Relaxed structures: TiSnSi2O8

The Si and Ti atoms of TiSnSi2O8 were arranged in different patterns on the sites that they share. All patterns used one cell of 24 atoms with 6 of these sites, and the atoms and the lattice relaxed.

TiSnSi2O8 (Imm2), relaxed in PBE (VASP):
{"group": "Imm2", "cell": {"a": 6.308, "b": 6.393, "c": 5.854}, "sites": [["O", "4c", 0.194, 0.5, 0.9663], ["O", "4c", 0.1958, 0.5, 0.5274], ["O", "4d", 0, 0.1832, 0.2308], ["O", "4d", 0, 0.1888, 0.771], ["Si", "2a", 0, 0, 0.0068], ["Si", "2b", 0, 0.5, 0.7514], ["Sn", "2b", 0, 0.5, 0.2477], ["Ti", "2a", 0, 0, 0.5033]]}
